Relaxed structures: HfZrFe4

In HfZrFe4, every Fe atom was replaced by Cr, Co or Ni. Each began in the structure of HfZrFe4, and the atoms and the lattice relaxed within its symmetry.

HfZrFe4 (P-3m1), spin-polarized, relaxed in HISS:
{"group": "P-3m1", "cell": {"a": 5.1, "c": 8.303}, "sites": [["Fe", "1a", 0, 0, 0], ["Fe", "1b", 0, 0, 0.5], ["Fe", "6i", 0.1663, 0.3325, 0.752], ["Hf", "2d", "1/3", "2/3", 0.0603], ["Zr", "2d", "1/3", "2/3", 0.4385]]}

HfZrFe4 (P-3m1), spin-polarized, relaxed in HSE06:
{"group": "P-3m1", "cell": {"a": 5.084, "c": 8.308}, "sites": [["Fe", "1a", 0, 0, 0], ["Fe", "1b", 0, 0, 0.5], ["Fe", "6i", 0.1666, 0.3333, 0.7519], ["Hf", "2d", "1/3", "2/3", 0.061], ["Zr", "2d", "1/3", "2/3", 0.4381]]}

HfZrCr4 (P-3m1), relaxed in PBEsol:
{"group": "P-3m1", "cell": {"a": 5.01, "c": 7.994}, "sites": [["Cr", "1a", 0, 0, 0], ["Cr", "1b", 0, 0, 0.5], ["Cr", "6i", 0.1679, 0.3358, 0.7521], ["Hf", "2d", "1/3", "2/3", 0.0599], ["Zr", "2d", "1/3", "2/3", 0.4396]]}

HfZrCr4 (P-3m1), relaxed in HISS:
{"group": "P-3m1", "cell": {"a": 5.027, "c": 7.935}, "sites": [["Cr", "1a", 0, 0, 0], ["Cr", "1b", 0, 0, 0.5], ["Cr", "6i", 0.1666, 0.3332, 0.7519], ["Hf", "2d", "1/3", "2/3", 0.059], ["Zr", "2d", "1/3", "2/3", 0.4408]]}

HfZrCr4 (P-3m1), relaxed in HSE06:
{"group": "P-3m1", "cell": {"a": 5.028, "c": 7.999}, "sites": [["Cr", "1a", 0, 0, 0], ["Cr", "1b", 0, 0, 0.5], ["Cr", "6i", 0.1674, 0.3349, 0.7518], ["Hf", "2d", "1/3", "2/3", 0.0596], ["Zr", "2d", "1/3", "2/3", 0.4403]]}

HfZrCo4 (P-3m1), spin-polarized, relaxed in PBEsol:
{"group": "P-3m1", "cell": {"a": 4.814, "c": 7.84}, "sites": [["Co", "1a", 0, 0, 0], ["Co", "1b", 0, 0, 0.5], ["Co", "6i", 0.1682, 0.3363, 0.7517], ["Hf", "2d", "1/3", "2/3", 0.0634], ["Zr", "2d", "1/3", "2/3", 0.4333]]}

HfZrNi4 (P-3m1), relaxed in PBEsol:
{"group": "P-3m1", "cell": {"a": 4.837, "c": 7.932}, "sites": [["Hf", "2d", "1/3", "2/3", 0.0606], ["Ni", "1a", 0, 0, 0], ["Ni", "1b", 0, 0, 0.5], ["Ni", "6i", 0.1665, 0.3331, 0.7519], ["Zr", "2d", "1/3", "2/3", 0.4385]]}

HfZrNi4 (P-3m1), relaxed in HISS:
{"group": "P-3m1", "cell": {"a": 4.839, "c": 8.002}, "sites": [["Hf", "2d", "1/3", "2/3", 0.0603], ["Ni", "1a", 0, 0, 0], ["Ni", "1b", 0, 0, 0.5], ["Ni", "6i", 0.1663, 0.3325, 0.7516], ["Zr", "2d", "1/3", "2/3", 0.4346]]}

HfZrNi4 (P-3m1), relaxed in HSE06:
{"group": "P-3m1", "cell": {"a": 4.856, "c": 8.018}, "sites": [["Hf", "2d", "1/3", "2/3", 0.0606], ["Ni", "1a", 0, 0, 0], ["Ni", "1b", 0, 0, 0.5], ["Ni", "6i", 0.1663, 0.3326, 0.7514], ["Zr", "2d", "1/3", "2/3", 0.4359]]}
